Relaxed structures: MgZnO2

Biaxial strain was applied to MgZnO2 in the (010) plane. Positive strain is tensile. Indices refer to the conventional cell of the ordered crystal (Cm). On the hexagonal axes of the simpler crystal in which Mg and Zn aren't told apart, (010) is of the type {11-20}. The atoms and the rest of the lattice relaxed, so that the only stress is the imposed one.

MgZnO2 (Cm), -1% biaxial strain in the (010) plane, relaxed in PBEsol (VASP):
{"group": "Cm", "cell": {"a": 11.648, "b": 3.305, "c": 7.545, "beta": 103.86}, "sites": [["Mg", "2a", 0.1138, 0, 0.2205], ["Mg", "2a", 0.2799, 0.5, 0.5524], ["Mg", "2a", 0.3925, 0, 0.2784], ["O", "2a", 0.0931, 0.5, 0.0771], ["O", "2a", 0.15, 0.5, 0.6789], ["O", "2a", 0.2638, 0, 0.4068], ["O", "2a", 0.3129, 0, 0.0165], ["O", "2a", 0.4286, 0.5, 0.7418], ["O", "2a", 0.4831, 0.5, 0.3467], ["Zn", "2a", 0.0573, 0, 0.611], ["Zn", "2a", 0.2205, 0.5, 0.9427], ["Zn", "2a", 0.4439, 0, 0.8879]]}

MgZnO2 (Cm), -0.5% biaxial strain in the (010) plane, relaxed in PBEsol (VASP):
{"group": "Cm", "cell": {"a": 11.707, "b": 3.286, "c": 7.583, "beta": 103.86}, "sites": [["Mg", "2a", 0.1136, 0, 0.2211], ["Mg", "2a", 0.2797, 0.5, 0.5531], ["Mg", "2a", 0.3919, 0, 0.2784], ["O", "2a", 0.0932, 0.5, 0.0759], ["O", "2a", 0.1505, 0.5, 0.6796], ["O", "2a", 0.2635, 0, 0.406], ["O", "2a", 0.3138, 0, 0.017], ["O", "2a", 0.4284, 0.5, 0.7406], ["O", "2a", 0.4837, 0.5, 0.3472], ["Zn", "2a", 0.0568, 0, 0.6108], ["Zn", "2a", 0.2203, 0.5, 0.9425], ["Zn", "2a", 0.4441, 0, 0.8885]]}

MgZnO2 (Cm), +0.5% biaxial strain in the (010) plane, relaxed in PBEsol (VASP):
{"group": "Cm", "cell": {"a": 11.824, "b": 3.251, "c": 7.659, "beta": 103.86}, "sites": [["Mg", "2a", 0.1134, 0, 0.2221], ["Mg", "2a", 0.2793, 0.5, 0.5545], ["Mg", "2a", 0.3908, 0, 0.2783], ["O", "2a", 0.0934, 0.5, 0.0738], ["O", "2a", 0.1515, 0.5, 0.6808], ["O", "2a", 0.2629, 0, 0.4044], ["O", "2a", 0.3155, 0, 0.0178], ["O", "2a", 0.428, 0.5, 0.7386], ["O", "2a", 0.4847, 0.5, 0.3481], ["Zn", "2a", 0.0557, 0, 0.6104], ["Zn", "2a", 0.2198, 0.5, 0.942], ["Zn", "2a", 0.4445, 0, 0.8899]]}

MgZnO2 (Cm), +1% biaxial strain in the (010) plane, relaxed in PBEsol (VASP):
{"group": "Cm", "cell": {"a": 11.883, "b": 3.235, "c": 7.698, "beta": 103.86}, "sites": [["Mg", "2a", 0.1133, 0, 0.2226], ["Mg", "2a", 0.2791, 0.5, 0.5551], ["Mg", "2a", 0.3903, 0, 0.2783], ["O", "2a", 0.0935, 0.5, 0.0728], ["O", "2a", 0.1519, 0.5, 0.6814], ["O", "2a", 0.2627, 0, 0.4036], ["O", "2a", 0.3162, 0, 0.0182], ["O", "2a", 0.4278, 0.5, 0.7376], ["O", "2a", 0.4851, 0.5, 0.3486], ["Zn", "2a", 0.0551, 0, 0.6102], ["Zn", "2a", 0.2196, 0.5, 0.9418], ["Zn", "2a", 0.4447, 0, 0.8905]]}

MgZnO2 (Cm), +1% biaxial strain in the (010) plane, other dimensions held, relaxed in PBEsol (VASP):
{"group": "Cm", "cell": {"a": 11.883, "b": 3.268, "c": 7.698, "beta": 103.86}, "sites": [["Mg", "2a", 0.1133, 0, 0.222], ["Mg", "2a", 0.2792, 0.5, 0.5545], ["Mg", "2a", 0.3907, 0, 0.2784], ["O", "2a", 0.0936, 0.5, 0.0736], ["O", "2a", 0.1513, 0.5, 0.6809], ["O", "2a", 0.2628, 0, 0.4044], ["O", "2a", 0.3156, 0, 0.0176], ["O", "2a", 0.4281, 0.5, 0.7386], ["O", "2a", 0.4846, 0.5, 0.3482], ["Zn", "2a", 0.0556, 0, 0.6105], ["Zn", "2a", 0.2199, 0.5, 0.9419], ["Zn", "2a", 0.4446, 0, 0.8898]]}
